Crystal record: HfSiN2 (P4/mmm)

HfSiN2 was modelled from HfTiN2 (P4/mmm; itself made from TiN by substitution) by replacing Ti by Si.

PBE: plane-wave DFT (VASP), gave the structure
PET-OMat-S: machine-learned potential, relaxed for itself
r2SCAN+rVV10: meta-GGA DFT (VASP), relaxed for itself
WC: plane-wave DFT with the Wu-Cohen GGA (GPAW), relaxed for itself

Computing times, on virtual CPUs of a shared server
Method | k-points | One run
PBE (VASP) | 14×14×10 | not given
WC (GPAW) | 14×14×10 | 4.3 min on 2 CPUs
r2SCAN+rVV10 (VASP) | 14×14×10 | not given
PET-OMat-S | n/a | under 1 s on 1 CPU
One run is the wall time to compute the 4-atom cell from scratch, at fixed geometry with those k-points, plus any analysis of its bands, orbitals and charges, which differs between methods.

A machine-learned potential finds that this structure, once disturbed, distorts and gains at least 471 meV per atom. The Fermi velocity is from interpolated bands, which at times puts it 10 to 20% too low. The density of states is a broadened average over interpolated bands, and can be 20% or more from the value at the Fermi level itself.

Property | PBE | PET-OMat-S | r2SCAN+rVV10 | WC
Formation energy (eV/atom) | −0.558 | −0.608 | −0.721 | −0.672
Volume per atom (Å³) | 11.21 | 11.25 | 11.00 | 11.00
Bulk modulus (GPa) | 199 | 191 | n/a | n/a
Density of states at E_F (states/eV per atom) | 0.40 | n/a | 0.38 | 0.40
Shear modulus (GPa) | 66 | 65 | n/a | n/a
Highest phonon at Γ (cm⁻¹) | 506 | 498 | n/a | n/a
Mean Fermi velocity (10⁵ m/s) | 7.3 | n/a | 7.7 | 7.5

It has no band gap in PBE, and the states at the Fermi level are mainly Hf d, N p and Si s.

At 0 K, PBE finds it unstable, with imaginary vibration at the zone centre (down to 366i cm⁻¹).

The crystal is tetragonal (P4/mmm). Its primitive cell in JSON:
{"lattice_angstrom": [[3.1531, 0.0, 0.0], [0.0, 3.1531, 0.0], [0.0, 0.0, 4.509]], "species": ["N", "N", "Si", "Hf"], "fractional": [[0.0, 0.0, 0.5], [0.5, 0.5, 0.0], [0.5, 0.5, 0.5], [0.0, 0.0, 0.0]]}